Computed properties of LiTiPtGa (P-43m)

LiTiPtGa was built from LiZrPtGa (F-43m) by replacing Zr by Ti, then rearranging the Li and Pt atoms into a pattern of space group P-43m.

Method
Structure relaxed by r2SCAN in the program VASP. Relaxed separately: PBEsol (VASP) and the machine-learned potential PET-OMAD-S.

Computing times, on virtual CPUs of a shared Intel Xeon server
Method | k-points | One run
r2SCAN (VASP) | 5×5×5 | 3.4 min on 2 CPUs
PBEsol (VASP) | 5×5×5 | 3.4 min on 1 CPU
TPSS (VASP) | 5×5×5 | 2.9 min on 2 CPUs
TM (VASP) | 5×5×5 | 95 s on 8 CPUs
HSE06 (VASP) | 3×3×3 | 4.6 min on 16 CPUs
PET-OMAD-S | n/a | under 1 s on 1 CPU
One run is the wall time to compute the 16-atom cell from scratch, at fixed geometry with those k-points, plus any analysis of its bands, orbitals and charges, which differs between methods.

A machine-learned potential finds that this structure, once disturbed, distorts and gains at least 5 meV per atom. Optical values are for the mean permittivity over polarisations, from direct transitions, broadened by 0.1 eV or more, and lack excitons, local fields and phonons. They have a k-mesh of their own (8×8×8), which can leave them a few per cent off. Free electrons have Gaussian fillings of 0.2 eV here, and an assumed damping of 0.1 eV. In tests on known metals, the reflectance of orange or red light was typically 5 points off, but up to 30 in coloured ones such as copper and gold.

Structure
The crystal is cubic (P-43m). Its primitive cell in POSCAR format:
LiTiPtGa
1.0
-6.1448 0 0
0 0 -6.1448
0 -6.1448 0
Li Pt Ga Ti
4 4 4 4
Direct
0 0 0
0 0.5 0.5
0.5 0 0.5
0 0 0.5
0.5 0.5 0
0.5 0.5 0.5
0.5 0 0
0 0.5 0
0.762 0.762 0.738
0.762 0.238 0.262
0.238 0.762 0.262
0.238 0.238 0.738
0.2528 0.2528 0.2472
0.2528 0.7472 0.7528
0.7472 0.2528 0.7528
0.7472 0.7472 0.2472

Properties
Property | Method and value
Formation energy (eV/atom) | r2SCAN gives −0.608, PBEsol gives −0.565, PET-OMAD-S gives −0.560
Volume per atom (Å³) | r2SCAN gives 14.50, PBEsol gives 14.19, PET-OMAD-S gives 14.30
Reflectance at 589 nm (%) | r2SCAN gives 48.4, PBEsol gives 52.5
Refractive index at 589 nm | r2SCAN gives 3.62, PBEsol gives 3.91

It has no band gap in r2SCAN, and the states at the Fermi level are mainly Ti d and Pt d.

Stability
At 0 K, PET-OMAD-S finds it unstable, with imaginary vibration at the zone centre (down to 54i cm⁻¹). In r2SCAN another ordering, of space group F-43m, lies 277 meV/atom lower.